Relaxed structures: MoP2

A uniaxial stress strained MoP2 along [100]. Positive strain is tensile. The atoms and the rest of the lattice relaxed, so that the only stress is the imposed one.

MoP2 (Cmc21), relaxed in r2SCAN-L (VASP):
{"group": "Cmc2_1", "cell": {"a": 3.179, "b": 11.221, "c": 5.022}, "sites": [["Mo", "4a", 0, 0.0933, 0.5002], ["P", "4a", 0, 0.3002, 0.6965], ["P", "4a", 0, 0.431, 0.3811]]}

MoP2 (Cmc21), relaxed in HSE12s (our DFT code):
{"group": "Cmc2_1", "cell": {"a": 3.126, "b": 11.098, "c": 4.953}, "sites": [["Mo", "4a", 0, 0.0932, 0.4998], ["P", "4a", 0, 0.2988, 0.6974], ["P", "4a", 0, 0.431, 0.3806]]}

MoP2 (Cmc21), -0.5% uniaxial strain along [100], relaxed in r2SCAN (our DFT code):
{"group": "Cmc2_1", "cell": {"a": 3.147, "b": 11.207, "c": 5.007}, "sites": [["Mo", "4a", 0, 0.0935, 0.5001], ["P", "4a", 0, 0.2995, 0.6966], ["P", "4a", 0, 0.431, 0.3811]]}

MoP2 (Cmc21), -0.5% uniaxial strain along [100], relaxed in PBEsol (our DFT code):
{"group": "Cmc2_1", "cell": {"a": 3.109, "b": 11.151, "c": 4.958}, "sites": [["Mo", "4a", 0, 0.0934, 0.4986], ["P", "4a", 0, 0.2967, 0.6981], ["P", "4a", 0, 0.43, 0.3811]]}

MoP2 (Cmc21), -0.5% uniaxial strain along [100], relaxed in r2SCAN-L (VASP):
{"group": "Cmc2_1", "cell": {"a": 3.163, "b": 11.23, "c": 5.029}, "sites": [["Mo", "4a", 0, 0.0934, 0.5002], ["P", "4a", 0, 0.3002, 0.6962], ["P", "4a", 0, 0.431, 0.3814]]}

MoP2 (Cmc21), -0.5% uniaxial strain along [100], relaxed in HSE06 (our DFT code):
{"group": "Cmc2_1", "cell": {"a": 3.114, "b": 11.134, "c": 4.968}, "sites": [["Mo", "4a", 0, 0.0933, 0.4995], ["P", "4a", 0, 0.2984, 0.6973], ["P", "4a", 0, 0.4309, 0.381]]}

MoP2 (Cmc21), -1% uniaxial strain along [100], relaxed in r2SCAN (our DFT code):
{"group": "Cmc2_1", "cell": {"a": 3.131, "b": 11.216, "c": 5.013}, "sites": [["Mo", "4a", 0, 0.0936, 0.5001], ["P", "4a", 0, 0.2995, 0.6963], ["P", "4a", 0, 0.431, 0.3814]]}

MoP2 (Cmc21), -1% uniaxial strain along [100], relaxed in PBEsol (our DFT code):
{"group": "Cmc2_1", "cell": {"a": 3.093, "b": 11.16, "c": 4.966}, "sites": [["Mo", "4a", 0, 0.0935, 0.4987], ["P", "4a", 0, 0.2967, 0.6978], ["P", "4a", 0, 0.43, 0.3813]]}

MoP2 (Cmc21), -1% uniaxial strain along [100], relaxed in r2SCAN-L (VASP):
{"group": "Cmc2_1", "cell": {"a": 3.147, "b": 11.239, "c": 5.036}, "sites": [["Mo", "4a", 0, 0.0935, 0.5002], ["P", "4a", 0, 0.3002, 0.6959], ["P", "4a", 0, 0.4309, 0.3816]]}

MoP2 (Cmc21), -1% uniaxial strain along [100], relaxed in HSE06 (our DFT code):
{"group": "Cmc2_1", "cell": {"a": 3.098, "b": 11.142, "c": 4.975}, "sites": [["Mo", "4a", 0, 0.0934, 0.4995], ["P", "4a", 0, 0.2984, 0.697], ["P", "4a", 0, 0.4308, 0.3813]]}

MoP2 (Cmc21), -1.5% uniaxial strain along [100], relaxed in r2SCAN-L (VASP):
{"group": "Cmc2_1", "cell": {"a": 3.131, "b": 11.248, "c": 5.043}, "sites": [["Mo", "4a", 0, 0.0936, 0.5003], ["P", "4a", 0, 0.3002, 0.6957], ["P", "4a", 0, 0.4309, 0.3819]]}

MoP2 (Cmc21), -1.5% uniaxial strain along [100], relaxed in HSE12s (our DFT code):
{"group": "Cmc2_1", "cell": {"a": 3.08, "b": 11.123, "c": 4.972}, "sites": [["Mo", "4a", 0, 0.0934, 0.4998], ["P", "4a", 0, 0.2987, 0.6966], ["P", "4a", 0, 0.4309, 0.3813]]}

MoP2 (Cmc21), -1.5% uniaxial strain along [100], other dimensions held, relaxed in r2SCAN (our DFT code):
{"group": "Cmc2_1", "cell": {"a": 3.115, "b": 11.198, "c": 5.0}, "sites": [["Mo", "4a", 0, 0.0937, 0.4999], ["P", "4a", 0, 0.2991, 0.6963], ["P", "4a", 0, 0.4308, 0.3816]]}

MoP2 (Cmc21), -1.5% uniaxial strain along [100], other dimensions held, relaxed in PBEsol (our DFT code):
{"group": "Cmc2_1", "cell": {"a": 3.077, "b": 11.142, "c": 4.951}, "sites": [["Mo", "4a", 0, 0.0935, 0.4984], ["P", "4a", 0, 0.2963, 0.6978], ["P", "4a", 0, 0.4297, 0.3816]]}

MoP2 (Cmc21), -1.5% uniaxial strain along [100], other dimensions held, relaxed in r2SCAN-L (VASP):
{"group": "Cmc2_1", "cell": {"a": 3.131, "b": 11.221, "c": 5.022}, "sites": [["Mo", "4a", 0, 0.0935, 0.5001], ["P", "4a", 0, 0.2998, 0.6959], ["P", "4a", 0, 0.4307, 0.3818]]}

MoP2 (Cmc21), -1.5% uniaxial strain along [100], other dimensions held, relaxed in HSE06 (our DFT code):
{"group": "Cmc2_1", "cell": {"a": 3.083, "b": 11.124, "c": 4.961}, "sites": [["Mo", "4a", 0, 0.0934, 0.4993], ["P", "4a", 0, 0.298, 0.697], ["P", "4a", 0, 0.4306, 0.3815]]}
